Relaxed structures: Bi2O2Te

Biaxial strain was applied to Bi2O2Te in the (110) plane. Positive strain is tensile. The atoms and the rest of the lattice relaxed, so that the only stress is the imposed one.

Bi2O2Te (I4/mmm), -1.6% biaxial strain in the (110) plane, relaxed in r2SCAN:
{"group": "Fmmm", "cell": {"a": 5.55, "b": 5.696, "c": 12.588}, "sites": [["Bi", "8i", 0, 0, 0.3469], ["O", "8f", 0.25, 0.25, 0.25], ["Te", "4a", 0, 0, 0]]}

Bi2O2Te (I4/mmm), -1.6% biaxial strain in the (110) plane, relaxed in PBEsol:
{"group": "Fmmm", "cell": {"a": 5.521, "b": 5.666, "c": 12.426}, "sites": [["Bi", "8i", 0, 0, 0.3486], ["O", "8f", 0.25, 0.25, 0.25], ["Te", "4a", 0, 0, 0]]}

Bi2O2Te (I4/mmm), -1.6% biaxial strain in the (110) plane, relaxed in HSE06:
{"group": "Fmmm", "cell": {"a": 5.522, "b": 5.664, "c": 12.547}, "sites": [["Bi", "8i", 0, 0, 0.3469], ["O", "8f", 0.25, 0.25, 0.25], ["Te", "4a", 0, 0, 0]]}

Bi2O2Te (I4/mmm), -0.8% biaxial strain in the (110) plane, relaxed in r2SCAN:
{"group": "Fmmm", "cell": {"a": 5.595, "b": 5.668, "c": 12.69}, "sites": [["Bi", "8i", 0, 0, 0.3464], ["O", "8f", 0.25, 0.25, 0.25], ["Te", "4a", 0, 0, 0]]}

Bi2O2Te (I4/mmm), -0.8% biaxial strain in the (110) plane, relaxed in PBEsol:
{"group": "Fmmm", "cell": {"a": 5.565, "b": 5.638, "c": 12.527}, "sites": [["Bi", "8i", 0, 0, 0.3481], ["O", "8f", 0.25, 0.25, 0.25], ["Te", "4a", 0, 0, 0]]}

Bi2O2Te (I4/mmm), +0.8% biaxial strain in the (110) plane, relaxed in r2SCAN:
{"group": "Fmmm", "cell": {"a": 5.614, "b": 5.686, "c": 12.895}, "sites": [["Bi", "8i", 0, 0, 0.3453], ["O", "8f", 0.25, 0.25, 0.25], ["Te", "4a", 0, 0, 0]]}

Bi2O2Te (I4/mmm), +0.8% biaxial strain in the (110) plane, relaxed in PBEsol:
{"group": "Fmmm", "cell": {"a": 5.583, "b": 5.655, "c": 12.729}, "sites": [["Bi", "8i", 0, 0, 0.347], ["O", "8f", 0.25, 0.25, 0.25], ["Te", "4a", 0, 0, 0]]}

Bi2O2Te (I4/mmm), +1.6% biaxial strain in the (110) plane, relaxed in r2SCAN:
{"group": "Fmmm", "cell": {"a": 5.588, "b": 5.731, "c": 12.997}, "sites": [["Bi", "8i", 0, 0, 0.3447], ["O", "8f", 0.25, 0.25, 0.25], ["Te", "4a", 0, 0, 0]]}

Bi2O2Te (I4/mmm), +1.6% biaxial strain in the (110) plane, relaxed in PBEsol:
{"group": "Fmmm", "cell": {"a": 5.557, "b": 5.7, "c": 12.83}, "sites": [["Bi", "8i", 0, 0, 0.3464], ["O", "8f", 0.25, 0.25, 0.25], ["Te", "4a", 0, 0, 0]]}

Bi2O2Te (I4/mmm), +1.6% biaxial strain in the (110) plane, relaxed in HSE06:
{"group": "Fmmm", "cell": {"a": 5.561, "b": 5.702, "c": 12.955}, "sites": [["Bi", "8i", 0, 0, 0.3446], ["O", "8f", 0.25, 0.25, 0.25], ["Te", "4a", 0, 0, 0]]}

Bi2O2Te (I4/mmm), +1.6% biaxial strain in the (110) plane, other dimensions held, relaxed in r2SCAN:
{"group": "Fmmm", "cell": {"a": 5.64, "b": 5.731, "c": 12.997}, "sites": [["Bi", "8i", 0, 0, 0.3443], ["O", "8f", 0.25, 0.25, 0.25], ["Te", "4a", 0, 0, 0]]}

Bi2O2Te (I4/mmm), +1.6% biaxial strain in the (110) plane, other dimensions held, relaxed in PBEsol:
{"group": "Fmmm", "cell": {"a": 5.61, "b": 5.7, "c": 12.83}, "sites": [["Bi", "8i", 0, 0, 0.3459], ["O", "8f", 0.25, 0.25, 0.25], ["Te", "4a", 0, 0, 0]]}

Bi2O2Te (I4/mmm), +1.6% biaxial strain in the (110) plane, other dimensions held, relaxed in HSE06:
{"group": "Fmmm", "cell": {"a": 5.612, "b": 5.702, "c": 12.955}, "sites": [["Bi", "8i", 0, 0, 0.3442], ["O", "8f", 0.25, 0.25, 0.25], ["Te", "4a", 0, 0, 0]]}
